Computed properties of Cu2ZnGeS2Te2 (C2)

The starting structure is a calculated one from the Open Quantum Materials Database.

Method
Structure relaxed by HSE06 in our DFT code. Also run on that structure: the hybrid HSEsol+SOC (our DFT code). Relaxed separately: r2SCAN (our DFT code).

Computing times, on virtual CPUs of a shared AMD EPYC server
Method | k-points | One run
HSE06 (our DFT code) | 5×5×5 | 2.1 min on 4 CPUs
HSE06 (VASP) | 3×3×3 | not given
r2SCAN (our DFT code) | 5×5×5 | 2 min on 1 CPU
HLE17 (VASP) | 5×5×5 | not given
SCAN (GPAW) | 5×5×5 | not given
HSEsol+SOC (our DFT code) | 3×3×3 | 5 min on 4 CPUs
One run is the wall time to compute the 8-atom cell from scratch, at fixed geometry with those k-points, plus any analysis of its bands, orbitals and charges, which differs between methods. Semilocal runs correct the energies, forces and stresses of HSE06 (VASP) for a coarse k-mesh, and a single run's time leaves them out.

The formation energy's elemental references include the S8 molecule. HSEsol is HSE06's screened hybrid on PBEsol in place of PBE.

Structure
data_Cu2ZnGeS2Te2
_symmetry_space_group_name_H-M 'C2'
_symmetry_Int_Tables_number 5
_cell_length_a 12.616
_cell_length_b 5.671
_cell_length_c 5.666
_cell_angle_alpha 90
_cell_angle_beta 115.62
_cell_angle_gamma 90
loop_
_atom_site_label
_atom_site_fract_x
_atom_site_fract_y
_atom_site_fract_z
S1 0.1209 0.7521 0.3781
Cu1 0.2497 0.0006 0.306
Zn1 0 0.5281 0
Ge1 0 0.9672 0.5
Te1 0.3644 0.7386 0.1226

Zn has 2 S at 2.39 and 2 Te at 2.67 Å; Cu has 2 S at 2.32 and 2 Te at 2.58 to 2.60 Å; Ge has 2 S at 2.28 and 2 Te at 2.59 Å.

Stability
At 0 K, PBEsol in our DFT code finds no imaginary vibration at the zone centre.

Properties
Property | HSE06 | r2SCAN | HSEsol+SOC
Band gap (eV) | 1.09 | 0.39 | 0.95
Formation energy (eV/atom) | −0.412 | −0.369 | n/a
Volume per atom (Å³) | 22.84 | 22.52 | n/a
Harmonic-mean electron mass (m_e) | n/a | 0.090 | n/a
Harmonic-mean hole mass (m_e) | n/a | 0.29 | n/a

In HSE06 the gap is direct; the valence edge is mainly Te p, Cu d and S p. Local-orbital PBEsol+D3(BJ) in the program SIESTA disagrees on the formation energy, giving −0.229 eV/atom. LDA in the program GPAW disagrees on the band gap, giving 0.08 eV.